Relaxed structures: Sn3Pt2S10

Sheets with different numbers of layers were taken from layered Sn3Pt2S10, stacked as in the bulk. Each sheet stands free in vacuum, and its atoms and in-plane lattice relaxed.

Sn3Pt2S10 (C2/m), relaxed in rVV10:
{"group": "C2/m", "cell": {"a": 13.179, "b": 3.683, "c": 13.857, "beta": 95.73}, "sites": [["Pt", "4i", 0.203, 0, 0.5983], ["S", "4i", 0.0351, 0, 0.1899], ["S", "4i", 0.0831, 0.5, 0.6084], ["S", "4i", 0.1386, 0.5, 0.9874], ["S", "4i", 0.1781, 0, 0.4222], ["S", "4i", 0.2388, 0, 0.7732], ["Sn", "2a", 0, 0, 0], ["Sn", "4i", 0.1038, 0.5, 0.7981]]}

Sn3Pt2S10 (C2/m), relaxed in r2SCAN+rVV10:
{"group": "C2/m", "cell": {"a": 13.35, "b": 3.608, "c": 13.67, "beta": 93.5}, "sites": [["Pt", "4i", 0.2029, 0, 0.5982], ["S", "4i", 0.0313, 0, 0.1874], ["S", "4i", 0.0861, 0.5, 0.6104], ["S", "4i", 0.1345, 0.5, 0.9848], ["S", "4i", 0.1816, 0, 0.424], ["S", "4i", 0.2348, 0, 0.7719], ["Sn", "2a", 0, 0, 0], ["Sn", "4i", 0.1035, 0.5, 0.7981]]}

A sheet of Sn3Pt2S10 (C2/m), 1 layer, relaxed in r2SCAN+D3(BJ):
15
Lattice="15.6459 -0.0074 0 -0.4145 3.5849 0 0 0 16.018" pbc="T T F"
S 2.083 0.241 6.523
S 14.377 1.662 6.533
S 10.942 3.082 6.618
S 5.126 2.409 6.716
S 8.229 0.951 6.771
Sn 0 0 8.009
Pt 6.217 0.719 8.017
Sn 12.305 1.423 8.008
Sn 2.927 2.155 8.01
Pt 9.015 2.859 8.001
S 7.002 2.626 9.247
S 10.106 1.168 9.302
S 4.289 0.496 9.4
S 0.855 1.915 9.485
S 13.148 3.337 9.495

A sheet of Sn3Pt2S10 (C2/m), 1 layer, relaxed in rVV10:
15
Lattice="15.9403 -0.0066 0 -0.4221 3.6505 0 0 0 16.018" pbc="T T F"
S 2.119 0.245 6.491
S 14.644 1.693 6.506
S 11.137 3.137 6.601
S 5.23 2.454 6.693
S 8.386 0.97 6.75
Sn 0 0 8.009
Pt 6.333 0.732 8.014
Sn 12.537 1.45 8.012
Sn 2.981 2.194 8.006
Pt 9.185 2.912 8.004
S 10.289 1.19 9.325
S 7.132 2.674 9.268
S 4.381 0.506 9.417
S 0.874 1.951 9.512
S 13.399 3.399 9.527

A sheet of Sn3Pt2S10 (C2/m), 1 layer, relaxed in r2SCAN+rVV10:
15
Lattice="15.636 -0.0076 0 -0.4143 3.583 0 0 0 16.018" pbc="T T F"
S 2.082 0.241 6.523
S 14.368 1.661 6.531
S 10.935 3.08 6.616
S 5.123 2.408 6.716
S 8.224 0.951 6.77
Sn 0 0 8.009
Pt 6.213 0.718 8.018
Sn 12.297 1.422 8.007
Sn 2.925 2.154 8.011
Pt 9.009 2.857 8
S 6.998 2.625 9.249
S 10.099 1.168 9.302
S 4.287 0.496 9.402
S 0.854 1.914 9.487
S 13.139 3.335 9.495

A sheet of Sn3Pt2S10 (C2/m), 2 layers, relaxed in r2SCAN+D3(BJ):
30
Lattice="15.6548 -0.0069 0 -0.4146 3.5858 0 0 0 21.7229" pbc="T T F"
S 2.147 0.248 6.447
S 14.417 1.667 6.424
S 10.96 3.084 6.565
S 5.197 2.418 6.716
S 8.275 0.957 6.786
Sn 0.039 0.005 7.895
Sn 12.355 1.428 7.924
Pt 6.267 0.725 8.032
Sn 2.968 2.16 7.956
Pt 9.07 2.866 8.002
S 10.197 1.179 9.278
S 7.059 2.633 9.265
S 4.303 0.498 9.363
S 0.869 1.917 9.384
S 13.207 3.344 9.391
S 2.123 0.245 12.339
S 5.025 2.398 12.332
S 8.45 0.977 12.445
S 14.344 1.658 12.359
S 11.173 3.109 12.458
Pt 12.38 1.431 13.691
Pt 9.162 2.876 13.72
Sn 0.024 0.003 13.767
Sn 6.292 0.727 13.799
Sn 2.953 2.158 13.828
S 10.372 1.199 14.937
S 13.035 3.324 15.006
S 7.272 2.658 15.158
S 4.23 0.489 15.299
S 0.845 1.915 15.276

A sheet of Sn3Pt2S10 (C2/m), 2 layers, relaxed in rVV10:
30
Lattice="15.9796 -0.0056 0 -0.4229 3.6573 0 0 0 21.7229" pbc="T T F"
S 14.719 1.702 6.437
S 2.204 0.255 6.468
S 11.17 3.145 6.612
S 5.334 2.47 6.779
S 8.458 0.978 6.862
Sn 0.049 0.006 7.933
Sn 12.621 1.459 7.976
Sn 3.038 2.204 8.011
Pt 6.408 0.741 8.121
Pt 9.271 2.925 8.096
S 4.399 0.509 9.45
S 10.43 1.206 9.378
S 7.217 2.688 9.381
S 0.89 1.956 9.455
S 13.495 3.413 9.464
S 2.164 0.25 12.267
S 8.604 0.995 12.344
S 14.634 1.692 12.273
S 5.116 2.445 12.258
S 11.394 3.17 12.342
Pt 12.626 1.46 13.601
Pt 9.34 2.933 13.627
Sn 0.016 0.002 13.712
Sn 6.413 0.741 13.747
Sn 3.006 2.201 13.79
S 10.576 1.223 14.861
S 13.277 3.388 14.944
S 7.441 2.713 15.111
S 4.314 0.499 15.286
S 0.85 1.951 15.255

A sheet of Sn3Pt2S10 (C2/m), 2 layers, relaxed in r2SCAN+rVV10:
30
Lattice="15.6517 -0.0071 0 -0.4146 3.5856 0 0 0 21.7229" pbc="T T F"
S 2.151 0.249 6.435
S 14.42 1.667 6.411
S 10.962 3.084 6.548
S 5.2 2.418 6.701
S 8.277 0.957 6.767
Sn 0.044 0.005 7.884
Sn 12.356 1.429 7.909
Sn 2.973 2.16 7.945
Pt 6.271 0.725 8.016
Pt 9.072 2.866 7.984
S 7.063 2.633 9.25
S 10.197 1.179 9.263
S 4.31 0.498 9.354
S 0.874 1.918 9.376
S 13.207 3.344 9.381
S 2.117 0.245 12.347
S 5.021 2.397 12.342
S 14.333 1.657 12.369
S 8.446 0.977 12.46
S 11.165 3.108 12.473
Pt 12.372 1.43 13.707
Pt 9.157 2.875 13.739
Sn 0.019 0.002 13.778
Sn 6.287 0.727 13.814
Sn 2.948 2.158 13.839
S 10.366 1.199 14.955
S 13.029 3.323 15.022
S 7.266 2.657 15.175
S 4.223 0.488 15.312
S 0.84 1.914 15.288
